Crystal record: NbTi6AlC4 (P-6m2)

NbTi6AlC4 was modelled from ZrTi6AlC4 (P-6m2; itself made from Ti3AlC2 by substitution) by replacing Zr by Nb.

The DFT code relaxed the cell in PBE, with the DFT code's soft PAW datasets, plane waves to 420 eV, Gaussian smearing of 0.1 eV. A copy was also relaxed with the machine-learned potential PET-OMat-S.

Computing times, on virtual CPUs of a shared Intel Xeon (Granite Rapids) server
Method | k-points | Work | Runs | Total CPU time
PBE | 12×12×2 | 5 cells of 12 atoms, relaxed | 27 | 35 min
PET-OMat-S | n/a | 5 cells of 12 atoms, relaxed, some with phonons and elastic constants | 155 | 1.1 min
This crystal was computed as one of a series. A total includes any relaxation, mostly from another method's geometry, and further runs for band edges, spin states, other properties or references, whose cells and meshes can differ.

The formation energy's elemental references include diamond-cubic C. The density of states is a broadened average over interpolated bands, and can be 20% or more from the value at the Fermi level itself.

data_NbTi6AlC4
_symmetry_space_group_name_H-M 'P-6m2'
_symmetry_Int_Tables_number 187
_cell_length_a 3.055
_cell_length_b 3.055
_cell_length_c 19.18
_cell_angle_alpha 90
_cell_angle_beta 90
_cell_angle_gamma 120
loop_
_atom_site_label
_atom_site_fract_x
_atom_site_fract_y
_atom_site_fract_z
C1 0.3333 0.6667 0.1765
C2 0.6667 0.3333 0.3116
Al1 0 0 0
Ti1 0.6667 0.3333 0.1199
Ti2 0.3333 0.6667 0.3696
Ti3 0 0 0.2443
Nb1 0 0 0.5

Method | Formation energy (eV/atom) | Volume per atom (Å³) | Bulk modulus (GPa) | Density of states within 0.4 eV of E_F (states/eV per atom)
PBE | −0.722 | 12.92 | n/a | 0.48
PET-OMat-S | −0.705 | 12.93 | 158 | n/a

It has no band gap in PBE, and the states at the Fermi level are mainly Ti d and Nb d.

At 0 K, PET-OMat-S finds no imaginary vibration in a supercell of 48 atoms.